Relaxed structures: CoSn2

Films of CoSn2 with (100) faces were cut to different thicknesses. Each has the bulk's composition, and bare surfaces. The in-plane lattice was held at the bulk's, and all atoms relaxed.

The (100) surface of CoSn2 (I4/mcm), 6.3 Å film, relaxed in r2SCAN (our DFT code):
12
Lattice="6.3109 0 0 0 5.4274 0 0 0 18.2282" pbc="T T F"
Sn 4.709 0 6.55
Sn 1.602 2.714 6.55
Co 3.155 1.357 7.993
Co 3.155 4.071 7.993
Sn 1.029 0 8.244
Sn 5.281 2.714 8.244
Sn 4.185 0 9.984
Sn 2.126 2.714 9.984
Co 0 1.357 10.235
Co 0 4.071 10.235
Sn 1.553 0 11.678
Sn 4.758 2.714 11.678

The (100) surface of CoSn2 (I4/mcm), 6.3 Å film, relaxed in PBEsol (our DFT code):
12
Lattice="6.2783 0 0 0 5.3995 0 0 0 18.2282" pbc="T T F"
Sn 4.72 0 6.556
Sn 1.559 2.7 6.556
Co 3.139 1.35 7.967
Co 3.139 4.05 7.967
Sn 1.023 0 8.275
Sn 5.255 2.7 8.275
Sn 4.162 0 9.953
Sn 2.116 2.7 9.953
Co 0 1.35 10.262
Co 0 4.05 10.262
Sn 1.58 0 11.672
Sn 4.698 2.7 11.672

The (100) surface of CoSn2 (I4/mcm), 6.3 Å film, relaxed in r2SCAN+rVV10 (our DFT code):
12
Lattice="6.2852 0 0 0 5.4043 0 0 0 18.2282" pbc="T T F"
Sn 4.695 0 6.548
Sn 1.59 2.702 6.548
Co 3.143 1.351 7.991
Co 3.143 4.053 7.991
Sn 1.021 0 8.249
Sn 5.264 2.702 8.249
Sn 4.164 0 9.98
Sn 2.122 2.702 9.98
Co 0 1.351 10.238
Co 0 4.053 10.238
Sn 1.552 0 11.68
Sn 4.733 2.702 11.68

The (100) surface of CoSn2 (I4/mcm), 6.3 Å film, relaxed in LDA (CP2K):
12
Lattice="6.2292 0 0 0 5.3576 0 0 0 18.2282" pbc="T T F"
Sn 4.669 0 6.581
Sn 1.56 2.679 6.581
Co 3.115 1.339 7.982
Co 3.115 4.018 7.982
Sn 1.011 0 8.261
Sn 5.218 2.679 8.261
Sn 4.126 0 9.967
Sn 2.104 2.679 9.967
Co 0 1.339 10.246
Co 0 4.018 10.246
Sn 1.555 0 11.648
Sn 4.675 2.679 11.648

The (100) surface of CoSn2 (I4/mcm), 9.4 Å film, relaxed in r2SCAN (our DFT code):
18
Lattice="6.3109 0 0 0 5.4274 0 0 0 21.3674" pbc="T T F"
Sn 4.793 0 6.47
Sn 1.518 2.714 6.47
Co 3.155 1.357 7.83
Co 3.155 4.071 7.83
Sn 1.006 0 8.305
Sn 5.304 2.714 8.305
Sn 4.312 0 9.718
Sn 1.998 2.714 9.718
Co 0 1.357 10.684
Co 0 4.071 10.684
Sn 1.998 0 11.65
Sn 4.312 2.714 11.65
Sn 5.304 0 13.063
Sn 1.006 2.714 13.063
Co 3.155 1.357 13.537
Co 3.155 4.071 13.537
Sn 1.518 0 14.898
Sn 4.793 2.714 14.898

The (100) surface of CoSn2 (I4/mcm), 9.4 Å film, relaxed in PBEsol (our DFT code):
18
Lattice="6.2783 0 0 0 5.3995 0 0 0 21.3674" pbc="T T F"
Sn 4.798 0 6.492
Sn 1.48 2.7 6.492
Co 3.139 1.35 7.828
Co 3.139 4.05 7.828
Sn 1.002 0 8.349
Sn 5.277 2.7 8.349
Sn 4.272 0 9.726
Sn 2.006 2.7 9.726
Co 0 1.35 10.684
Co 0 4.05 10.684
Sn 2.006 0 11.641
Sn 4.272 2.7 11.641
Sn 5.277 0 13.018
Sn 1.002 2.7 13.018
Co 3.139 1.35 13.539
Co 3.139 4.05 13.539
Sn 1.48 0 14.875
Sn 4.798 2.7 14.875

The (100) surface of CoSn2 (I4/mcm), 9.4 Å film, relaxed in r2SCAN+rVV10 (our DFT code):
18
Lattice="6.2852 0 0 0 5.4043 0 0 0 21.3674" pbc="T T F"
Sn 4.787 0 6.478
Sn 1.499 2.702 6.478
Co 3.143 1.351 7.831
Co 3.143 4.053 7.831
Sn 1.001 0 8.326
Sn 5.284 2.702 8.326
Sn 4.286 0 9.721
Sn 1.999 2.702 9.721
Co 0 1.351 10.684
Co 0 4.053 10.684
Sn 1.999 0 11.646
Sn 4.286 2.702 11.646
Sn 5.284 0 13.041
Sn 1.001 2.702 13.041
Co 3.143 1.351 13.537
Co 3.143 4.053 13.537
Sn 1.499 0 14.89
Sn 4.787 2.702 14.89

The (100) surface of CoSn2 (I4/mcm), 9.4 Å film, relaxed in LDA (CP2K):
18
Lattice="6.2292 0 0 0 5.3576 0 0 0 21.3674" pbc="T T F"
Sn 4.752 0 6.527
Sn 1.477 2.679 6.527
Co 3.115 1.339 7.843
Co 3.115 4.018 7.843
Sn 0.995 0 8.342
Sn 5.234 2.679 8.342
Sn 4.234 0 9.746
Sn 1.995 2.679 9.746
Co 0 1.339 10.684
Co 0 4.018 10.684
Sn 1.995 0 11.622
Sn 4.234 2.679 11.622
Sn 5.234 0 13.026
Sn 0.995 2.679 13.026
Co 3.115 1.339 13.524
Co 3.115 4.018 13.524
Sn 1.477 0 14.841
Sn 4.752 2.679 14.841

The (100) surface of CoSn2 (I4/mcm), 12.6 Å film, relaxed in r2SCAN (our DFT code):
24
Lattice="6.3109 0 0 0 5.4274 0 0 0 24.5065" pbc="T T F"
Sn 4.788 0 6.417
Sn 1.523 2.714 6.417
Co 3.155 1.357 7.793
Co 3.155 4.071 7.793
Sn 1.016 0 8.308
Sn 5.295 2.714 8.308
Sn 4.299 0 9.672
Sn 2.012 2.714 9.672
Co 0 1.357 10.67
Co 0 4.071 10.67
Sn 2.081 0 11.684
Sn 4.23 2.714 11.684
Sn 5.236 0 12.822
Sn 1.075 2.714 12.822
Co 3.155 1.357 13.837
Co 3.155 4.071 13.837
Sn 1.144 0 14.835
Sn 5.167 2.714 14.835
Sn 4.171 0 16.199
Sn 2.139 2.714 16.199
Co 0 1.357 16.714
Co 0 4.071 16.714
Sn 1.632 0 18.089
Sn 4.678 2.714 18.089

The (100) surface of CoSn2 (I4/mcm), 12.6 Å film, relaxed in PBEsol (our DFT code):
24
Lattice="6.2783 0 0 0 5.3995 0 0 0 24.5065" pbc="T T F"
Sn 4.795 0 6.452
Sn 1.484 2.7 6.452
Co 3.139 1.35 7.804
Co 3.139 4.05 7.804
Sn 1.009 0 8.356
Sn 5.269 2.7 8.356
Sn 4.264 0 9.689
Sn 2.014 2.7 9.689
Co 0 1.35 10.675
Co 0 4.05 10.675
Sn 2.077 0 11.688
Sn 4.201 2.7 11.688
Sn 5.216 0 12.819
Sn 1.062 2.7 12.819
Co 3.139 1.35 13.831
Co 3.139 4.05 13.831
Sn 1.125 0 14.817
Sn 5.154 2.7 14.817
Sn 4.148 0 16.151
Sn 2.13 2.7 16.151
Co 0 1.35 16.702
Co 0 4.05 16.702
Sn 1.655 0 18.055
Sn 4.623 2.7 18.055

The (100) surface of CoSn2 (I4/mcm), 12.6 Å film, relaxed in r2SCAN+rVV10 (our DFT code):
24
Lattice="6.2852 0 0 0 5.4043 0 0 0 24.5065" pbc="T T F"
Sn 4.782 0 6.435
Sn 1.503 2.702 6.435
Co 3.143 1.351 7.803
Co 3.143 4.053 7.803
Sn 1.01 0 8.333
Sn 5.276 2.702 8.333
Sn 4.275 0 9.683
Sn 2.01 2.702 9.683
Co 0 1.351 10.674
Co 0 4.053 10.674
Sn 2.075 0 11.689
Sn 4.21 2.702 11.689
Sn 5.217 0 12.817
Sn 1.068 2.702 12.817
Co 3.143 1.351 13.833
Co 3.143 4.053 13.833
Sn 1.132 0 14.824
Sn 5.153 2.702 14.824
Sn 4.152 0 16.173
Sn 2.133 2.702 16.173
Co 0 1.351 16.703
Co 0 4.053 16.703
Sn 1.639 0 18.072
Sn 4.646 2.702 18.072

The (100) surface of CoSn2 (I4/mcm), 12.6 Å film, relaxed in LDA (CP2K):
24
Lattice="6.2292 0 0 0 5.3576 0 0 0 24.5065" pbc="T T F"
Sn 4.747 0 6.497
Sn 1.482 2.679 6.497
Co 3.115 1.339 7.833
Co 3.115 4.018 7.833
Sn 1.002 0 8.363
Sn 5.227 2.679 8.363
Sn 4.223 0 9.721
Sn 2.007 2.679 9.721
Co 0 1.339 10.684
Co 0 4.018 10.684
Sn 2.06 0 11.68
Sn 4.169 2.679 11.68
Sn 5.175 0 12.826
Sn 1.054 2.679 12.826
Co 3.115 1.339 13.823
Co 3.115 4.018 13.823
Sn 1.108 0 14.786
Sn 5.121 2.679 14.786
Sn 4.116 0 16.144
Sn 2.113 2.679 16.144
Co 0 1.339 16.674
Co 0 4.018 16.674
Sn 1.633 0 18.009
Sn 4.596 2.679 18.009
